Relaxed structures: MgO2

In MgO2, every Mg atom was replaced by Be, Ca or Sr. Each began in the structure of MgO2, and the atoms and the lattice relaxed within its symmetry.

MgO2 (Pa-3), relaxed in r2SCAN+D4 (VASP):
{"group": "Pa-3", "cell": {"a": 4.815}, "sites": [["Mg", "4a", 0, 0, 0], ["O", "8c", 0.0897, 0.5897, 0.9103]]}

MgO2 (Pa-3), relaxed in TM (VASP):
{"group": "Pa-3", "cell": {"a": 4.832}, "sites": [["Mg", "4a", 0, 0, 0], ["O", "8c", 0.0905, 0.5905, 0.9095]]}

MgO2 (Pa-3), relaxed in vdW-DF-C09 (SIESTA):
{"group": "Pa-3", "cell": {"a": 4.866}, "sites": [["Mg", "4a", 0, 0, 0], ["O", "8c", 0.0894, 0.5894, 0.9106]]}

BeO2 (Pa-3), relaxed in PBEsol (VASP):
{"group": "Pa-3", "cell": {"a": 4.273}, "sites": [["Be", "4a", 0, 0, 0], ["O", "8c", 0.0988, 0.5988, 0.9012]]}

BeO2 (Pa-3), relaxed in r2SCAN+D4 (VASP):
{"group": "Pa-3", "cell": {"a": 4.271}, "sites": [["Be", "4a", 0, 0, 0], ["O", "8c", 0.0991, 0.5991, 0.9009]]}

BeO2 (Pa-3), relaxed in TM (VASP):
{"group": "Pa-3", "cell": {"a": 4.279}, "sites": [["Be", "4a", 0, 0, 0], ["O", "8c", 0.1001, 0.6001, 0.8999]]}

CaO2 (Pa-3), relaxed in r2SCAN+D4 (VASP):
{"group": "Pa-3", "cell": {"a": 5.416}, "sites": [["Ca", "4a", 0, 0, 0], ["O", "8c", 0.0799, 0.5799, 0.9201]]}

CaO2 (Pa-3), relaxed in TM (VASP):
{"group": "Pa-3", "cell": {"a": 5.427}, "sites": [["Ca", "4a", 0, 0, 0], ["O", "8c", 0.0807, 0.5807, 0.9193]]}

SrO2 (Pa-3), unstable to distortion according to a learned potential, relaxed in HSE06 (VASP):
{"group": "Pa-3", "cell": {"a": 5.766}, "sites": [["O", "8c", 0.0741, 0.5741, 0.9259], ["Sr", "4a", 0, 0, 0]]}

SrO2 (Pa-3), unstable to distortion according to a learned potential, relaxed in PBEsol (VASP):
{"group": "Pa-3", "cell": {"a": 5.731}, "sites": [["O", "8c", 0.0752, 0.5752, 0.9248], ["Sr", "4a", 0, 0, 0]]}

SrO2 (Pa-3), unstable to distortion according to a learned potential, relaxed in r2SCAN+D4 (VASP):
{"group": "Pa-3", "cell": {"a": 5.754}, "sites": [["O", "8c", 0.0755, 0.5755, 0.9245], ["Sr", "4a", 0, 0, 0]]}

SrO2 (Pa-3), unstable to distortion according to a learned potential, relaxed in TM (VASP):
{"group": "Pa-3", "cell": {"a": 5.764}, "sites": [["O", "8c", 0.0762, 0.5762, 0.9238], ["Sr", "4a", 0, 0, 0]]}

SrO2 (Pa-3), unstable to distortion according to a learned potential, relaxed in vdW-DF-C09 (SIESTA):
{"group": "Pa-3", "cell": {"a": 5.728}, "sites": [["O", "8c", 0.0762, 0.5762, 0.9238], ["Sr", "4a", 0, 0, 0]]}
